Relaxed structures: Ga2PAs

The outermost plane of Ga on both faces of a (0001) film of Ga2PAs was replaced by Al or In. The film has 8 atoms in its cell. They relaxed, at the in-plane lattice that an earlier step gave it.

A (0001) film of Ga2PAs, about 13 Å thick, relaxed in PBEsol (VASP):
8
Lattice="3.9155 0 0 -1.9578 3.3909 0 0 0 23.5383" pbc="T T F"
Ga 1.958 1.13 6.444
P 0 0 7.188
As 0 0 9.649
Ga 0 2.261 10.53
Ga 0 2.261 13.008
As 1.958 1.13 13.889
P 1.958 1.13 16.35
Ga 0 0 17.094

A (0001) film of Ga2PAs, about 13 Å thick, relaxed in r2SCAN (VASP):
8
Lattice="3.9155 0 0 -1.9578 3.3909 0 0 0 23.5383" pbc="T T F"
Ga 1.958 1.13 6.425
P 0 0 7.175
As 0 0 9.642
Ga 0 2.261 10.525
Ga 0 2.261 13.013
As 1.958 1.13 13.896
P 1.958 1.13 16.363
Ga 0 0 17.113

A (0001) film of Ga2PAs, about 13 Å thick, relaxed in LDA (SIESTA):
8
Lattice="3.9155 0 0 -1.9578 3.3909 0 0 0 23.5383" pbc="T T F"
Ga 1.958 1.13 6.433
P 0 0 7.181
As 0 0 9.66
Ga 0 2.261 10.536
Ga 0 2.261 13.002
As 1.958 1.13 13.878
P 1.958 1.13 16.357
Ga 0 0 17.105

A (0001) film of Ga2PAs, about 13 Å thick, with Al for the outermost Ga, relaxed in PBEsol (VASP):
8
Lattice="3.9155 0 0 -1.9578 3.3909 0 0 0 23.6576" pbc="T T F"
Al 1.958 1.13 6.476
P 0 0 7.175
As 0 0 9.72
Ga 0 2.261 10.591
Ga 0 2.261 13.067
As 1.958 1.13 13.938
P 1.958 1.13 16.482
Al 0 0 17.181

A (0001) film of Ga2PAs, about 13 Å thick, with Al for the outermost Ga, relaxed in LDA (SIESTA):
8
Lattice="3.9155 0 0 -1.9578 3.3909 0 0 0 23.6576" pbc="T T F"
Al 1.958 1.13 6.477
P 0 0 7.172
As 0 0 9.728
Ga 0 2.261 10.596
Ga 0 2.261 13.061
As 1.958 1.13 13.929
P 1.958 1.13 16.485
Al 0 0 17.181

A (0001) film of Ga2PAs, about 13 Å thick, with In for the outermost Ga, relaxed in PBEsol (VASP):
8
Lattice="3.9155 0 0 -1.9578 3.3909 0 0 0 23.6576" pbc="T T F"
In 1.958 1.13 6.195
P 0 0 7.332
As 0 0 9.672
Ga 0 2.261 10.602
Ga 0 2.261 13.055
As 1.958 1.13 13.986
P 1.958 1.13 16.326
In 0 0 17.463

A (0001) film of Ga2PAs, about 13 Å thick, with In for the outermost Ga, relaxed in r2SCAN (VASP):
8
Lattice="3.9155 0 0 -1.9578 3.3909 0 0 0 23.6576" pbc="T T F"
In 1.958 1.13 6.196
P 0 0 7.337
As 0 0 9.67
Ga 0 2.261 10.6
Ga 0 2.261 13.058
As 1.958 1.13 13.988
P 1.958 1.13 16.32
In 0 0 17.462

A (0001) film of Ga2PAs, about 13 Å thick, with In for the outermost Ga, relaxed in LDA (SIESTA):
8
Lattice="3.9155 0 0 -1.9578 3.3909 0 0 0 23.6576" pbc="T T F"
In 1.958 1.13 6.224
P 0 0 7.327
As 0 0 9.695
Ga 0 2.261 10.608
Ga 0 2.261 13.05
As 1.958 1.13 13.962
P 1.958 1.13 16.33
In 0 0 17.433
